Relaxed structures: W2Mo2S7Se

Biaxial strain was applied to W2Mo2S7Se in the (0001) plane. Positive strain is tensile. The atoms and the rest of the lattice relaxed, so that the only stress is the imposed one.

W2Mo2S7Se (P3m1), -0.5% biaxial strain in the (0001) plane, relaxed in PBE+D3(BJ) (VASP):
{"group": "P3m1", "cell": {"a": 3.15, "c": 24.419}, "sites": [["Mo", "1a", 0, 0, 0.6262], ["Mo", "1c", "2/3", "1/3", 0.3798], ["S", "1a", 0, 0, 0.4433], ["S", "1a", 0, 0, 0.8095], ["S", "1a", 0, 0, 0.9386], ["S", "1c", "2/3", "1/3", 0.0579], ["S", "1c", "2/3", "1/3", 0.187], ["S", "1c", "2/3", "1/3", 0.5621], ["S", "1c", "2/3", "1/3", 0.6902], ["Se", "1a", 0, 0, 0.3088], ["W", "1a", 0, 0, 0.1224], ["W", "1c", "2/3", "1/3", 0.8741]]}

W2Mo2S7Se (P3m1), -1% biaxial strain in the (0001) plane, relaxed in PBE+D3(BJ) (VASP):
{"group": "P3m1", "cell": {"a": 3.134, "c": 24.462}, "sites": [["Mo", "1a", 0, 0, 0.6262], ["Mo", "1c", "2/3", "1/3", 0.3798], ["S", "1a", 0, 0, 0.4435], ["S", "1a", 0, 0, 0.8094], ["S", "1a", 0, 0, 0.9387], ["S", "1c", "2/3", "1/3", 0.0577], ["S", "1c", "2/3", "1/3", 0.1871], ["S", "1c", "2/3", "1/3", 0.562], ["S", "1c", "2/3", "1/3", 0.6904], ["Se", "1a", 0, 0, 0.3086], ["W", "1a", 0, 0, 0.1224], ["W", "1c", "2/3", "1/3", 0.8741]]}

W2Mo2S7Se (P3m1), -1.5% biaxial strain in the (0001) plane, relaxed in PBE+D3(BJ) (VASP):
{"group": "P3m1", "cell": {"a": 3.118, "c": 24.503}, "sites": [["Mo", "1a", 0, 0, 0.6262], ["Mo", "1c", "2/3", "1/3", 0.3798], ["S", "1a", 0, 0, 0.4436], ["S", "1a", 0, 0, 0.8093], ["S", "1a", 0, 0, 0.9389], ["S", "1c", "2/3", "1/3", 0.0576], ["S", "1c", "2/3", "1/3", 0.1872], ["S", "1c", "2/3", "1/3", 0.5619], ["S", "1c", "2/3", "1/3", 0.6905], ["Se", "1a", 0, 0, 0.3085], ["W", "1a", 0, 0, 0.1224], ["W", "1c", "2/3", "1/3", 0.8741]]}

W2Mo2S7Se (P3m1), -1.5% biaxial strain in the (0001) plane, other dimensions held, relaxed in PBE+D3(BJ) (VASP):
{"group": "P3m1", "cell": {"a": 3.118, "c": 24.382}, "sites": [["Mo", "1a", 0, 0, 0.6262], ["Mo", "1c", "2/3", "1/3", 0.3798], ["S", "1a", 0, 0, 0.4439], ["S", "1a", 0, 0, 0.809], ["S", "1a", 0, 0, 0.9392], ["S", "1c", "2/3", "1/3", 0.0573], ["S", "1c", "2/3", "1/3", 0.1875], ["S", "1c", "2/3", "1/3", 0.5616], ["S", "1c", "2/3", "1/3", 0.6908], ["Se", "1a", 0, 0, 0.3082], ["W", "1a", 0, 0, 0.1224], ["W", "1c", "2/3", "1/3", 0.8741]]}
